Relaxed structures: TaW

The outermost plane of W on both faces of a (100) film of TaW was replaced by Al, Nb or Ru. The film has 14 atoms in its cell. They relaxed, at the in-plane lattice that an earlier step gave it.

A (100) film of TaW, about 11 Å thick, relaxed in PBEsol (VASP):
14
Lattice="3.1979 0 0 0 6.4617 0 0 0 22.615" pbc="T T F"
Ta 1.599 1.836 6.551
W 1.599 4.622 6.675
Ta 0 6.374 7.989
W 0 3.211 8.167
Ta 1.599 1.546 9.689
W 1.599 4.758 9.736
W 0 3.139 11.307
Ta 0 6.37 11.307
W 1.599 1.52 12.879
Ta 1.599 4.732 12.926
W 0 3.066 14.448
Ta 0 6.366 14.626
W 1.599 1.656 15.939
Ta 1.599 4.442 16.064

A (100) film of TaW, about 11 Å thick, with Al for the outermost W, relaxed in PBEsol (VASP):
14
Lattice="3.1979 0 0 0 6.4617 0 0 0 22.5128" pbc="T T F"
Ta 1.599 1.63 6.609
Al 1.599 4.736 6.617
Ta 0 6.395 8.045
W 0 3.163 8.05
W 1.599 4.749 9.65
Ta 1.599 1.583 9.672
W 0 3.139 11.256
Ta 0 6.37 11.256
Ta 1.599 4.694 12.841
W 1.599 1.528 12.863
W 0 3.115 14.463
Ta 0 6.344 14.468
Al 1.599 1.542 15.896
Ta 1.599 4.648 15.904

A (100) film of TaW, about 11 Å thick, with Nb for the outermost W, relaxed in PBEsol (VASP):
14
Lattice="3.1979 0 0 0 6.4617 0 0 0 22.5128" pbc="T T F"
Ta 1.599 1.676 6.543
Nb 1.599 4.666 6.486
Ta 0 6.36 7.997
W 0 3.19 8.058
Ta 1.599 1.565 9.641
W 1.599 4.75 9.665
W 0 3.139 11.256
Ta 0 6.37 11.256
W 1.599 1.528 12.848
Ta 1.599 4.713 12.872
W 0 3.088 14.455
Ta 0 6.379 14.515
Nb 1.599 1.612 16.027
Ta 1.599 4.602 15.97

A (100) film of TaW, about 11 Å thick, with Ru for the outermost W, relaxed in PBEsol (VASP):
14
Lattice="3.1979 0 0 0 6.4617 0 0 0 22.5128" pbc="T T F"
Ta 1.599 1.772 6.558
Ru 1.599 4.73 6.707
Ta 0 6.38 7.973
W 0 3.229 8.084
Ta 1.599 1.569 9.647
W 1.599 4.753 9.685
W 0 3.139 11.256
Ta 0 6.37 11.256
W 1.599 1.525 12.828
Ta 1.599 4.709 12.865
W 0 3.048 14.429
Ta 0 6.359 14.54
Ru 1.599 1.548 15.805
Ta 1.599 4.506 15.954
